Relaxed structures: ZrO2

In ZrO2, one O atom in 16 (4-fold site) was replaced by S or Cl. All runs used one cell of 24 atoms, in which the atoms and the lattice relaxed.

S substituting for O (4-fold site) in ZrO2 (P21/c), 1 in 16, relaxed in PBE (Quantum ESPRESSO):
24
Lattice="4.3069 0.335 5.4095 -5.48 5.4568 0.5716 -5.0852 -5.0635 -0.413" pbc="T T T"
O -5.437 -0.957 0.49
S -7.685 1.29 0.621
O -2.83 1.514 0.641
O -5.613 4.283 0.964
Zr -1.71 -2.082 1.348
Zr 0.695 0.313 1.544
Zr -4.474 0.573 1.546
Zr -1.963 3.072 1.75
O -3.138 -0.925 2.273
O -0.531 1.671 2.485
O -5.72 1.907 2.64
O -3.004 -3.587 2.769
O -3.381 4.236 2.831
O -0.529 -0.989 2.994
O -5.804 -0.803 3.116
O -3.187 1.666 3.176
Zr -4.339 -2.328 3.759
Zr -1.863 0.263 4.071
Zr -7.105 0.419 4.136
Zr -4.535 2.936 4.189
O -0.644 -3.517 4.673
O 1.854 -1.029 4.876
O -3.389 -0.898 4.856
O -0.768 1.712 5.069

Cl substituting for O (4-fold site) in ZrO2 (P21/c), 1 in 16, relaxed in PBE (Quantum ESPRESSO):
24
Lattice="4.2704 0.299 5.3578 -5.5655 5.5412 0.6325 -5.0098 -4.9859 -0.4068" pbc="T T T"
O -5.404 -0.893 0.485
Cl -7.666 1.368 0.638
O -2.847 1.55 0.667
O -5.702 4.39 1.035
Zr -1.743 -2.064 1.359
Zr 0.697 0.365 1.558
Zr -4.5 0.649 1.597
Zr -2.023 3.114 1.797
O -3.12 -0.833 2.315
O -0.606 1.671 2.519
O -5.825 1.969 2.643
O -2.954 -3.54 2.748
O -3.419 4.361 2.839
O -0.525 -0.968 2.951
O -5.778 -0.725 3.108
O -3.263 1.757 3.232
Zr -4.309 -2.26 3.759
Zr -1.86 0.285 4.021
Zr -7.089 0.503 4.151
Zr -4.652 3.077 4.195
O -0.598 -3.465 4.614
O 1.828 -1.051 4.811
O -3.438 -0.786 4.875
O -0.861 1.78 5.084
